Computed properties of Pb3ZrHfTiO9 (Pm)

Pb3ZrHfTiO9 was derived from Pb3ZrTi2O9 (Pm; itself made from PbTiO3 by substitution) by replacing 50% of the Ti by Hf in an ordered pattern.

How was it computed?
We optimised the atoms and lattice with plane-wave PBEsol in Quantum ESPRESSO, keeping the symmetry. We then ran the hybrid HSE06 (VASP) on the result.

Computing times, on virtual CPUs of a shared server
Method | k-points | One run
PBEsol (Quantum ESPRESSO) | 5×6×3 | 4.3 min on 8 CPUs
rSCAN (VASP) | 5×6×3 | not given
HSE06 (VASP) | 3×4×2 | not given
One run is the wall time to compute the 15-atom cell from scratch, at fixed geometry with those k-points, plus any analysis of its bands, orbitals and charges, which differs between methods.

A machine-learned potential finds that this structure, once disturbed, distorts and gains at least 6 meV per atom. Spin-orbit coupling is left out of the properties listed below, though the crystal holds Pb. A review of the runs doubts the band gap from HSE06 (VASP), as the k-points may have missed a band edge, or a crossing of bands.

Where are the atoms?
The crystal is monoclinic (Pm). Its primitive cell in POSCAR format:
Pb3ZrHfTiO9
1.0
-1.706 0 -5.6031
0 4.0415 0
9.0936 0 0.2063
O Hf Ti Zr Pb
9 1 1 1 3
Direct
0.164 0 0.3661
0.3288 0.5 0.1658
0.5228 0.5 0.5211
0.8397 0 0.6767
0.9929 0.5 0.5127
0.1565 0.5 0.8427
0.4738 0 0.9893
0.6782 0.5 0.8329
0.8475 0.5 0.1902
0.2038 0.5 0.3463
0.8732 0.5 0.6815
0.5438 0.5 0.0164
0.0699 0 0.9912
0.7578 0 0.3779
0.4278 0 0.6793

What does the calculation predict?
Property | Method and value
Band gap (eV) | PBEsol gives 2.59, HSE06 gives 3.84
Formation energy (eV/atom) | PBEsol gives −2.525
Volume per atom (Å³) | PBEsol gives 13.63
Harmonic-mean hole mass (m_e) | PBEsol gives 0.54

In PBEsol the gap is indirect; the valence edge is mainly O p and Pb s; the conduction edge is mainly Ti d.

What is known of its stability?
At 0 K, the machine-learned potential MACE-MPA-0+D3(BJ) finds it unstable, with imaginary vibration at the zone centre (down to 83i cm⁻¹).